Relaxed structures: YPd2Sn2

In YPd2Sn2, every Pd atom was replaced by Mn, Fe or Pt. Each began in the structure of YPd2Sn2, and the atoms and the lattice relaxed within its symmetry.

YMn2Sn2 (I4/mmm), spin-polarized, not the ground state, relaxed in r2SCAN (VASP):
{"group": "I4/mmm", "cell": {"a": 4.312, "c": 12.126}, "sites": [["Mn", "4d", 0, 0.5, 0.25], ["Sn", "4e", 0, 0, 0.3855], ["Y", "2a", 0, 0, 0]]}

YFe2Sn2 (I4/mmm), spin-polarized, unstable to distortion according to a learned potential, relaxed in PBEsol (VASP):
{"group": "I4/mmm", "cell": {"a": 4.075, "c": 11.77}, "sites": [["Fe", "4d", 0, 0.5, 0.25], ["Sn", "4e", 0, 0, 0.3818], ["Y", "2a", 0, 0, 0]]}

YPt2Sn2 (I4/mmm), unstable to distortion according to a learned potential, relaxed in r2SCAN (VASP):
{"group": "I4/mmm", "cell": {"a": 4.623, "c": 10.444}, "sites": [["Pt", "4d", 0, 0.5, 0.25], ["Sn", "4e", 0, 0, 0.3688], ["Y", "2a", 0, 0, 0]]}

YPt2Sn2 (I4/mmm), unstable to distortion according to a learned potential, relaxed in PBEsol (VASP):
{"group": "I4/mmm", "cell": {"a": 4.582, "c": 10.42}, "sites": [["Pt", "4d", 0, 0.5, 0.25], ["Sn", "4e", 0, 0, 0.3698], ["Y", "2a", 0, 0, 0]]}

YFe2Sn2 (I4/mmm), held on the lattice of YPd2Sn2, spin-polarized, relaxed in r2SCAN (VASP):
{"group": "I4/mmm", "cell": {"a": 4.495, "c": 10.878}, "sites": [["Fe", "4d", 0, 0.5, 0.25], ["Sn", "4e", 0, 0, 0.3731], ["Y", "2a", 0, 0, 0]]}

YFe2Sn2 (I4/mmm), held on the lattice of YPd2Sn2, spin-polarized, relaxed in PBEsol (VASP):
{"group": "I4/mmm", "cell": {"a": 4.452, "c": 10.817}, "sites": [["Fe", "4d", 0, 0.5, 0.25], ["Sn", "4e", 0, 0, 0.3693], ["Y", "2a", 0, 0, 0]]}
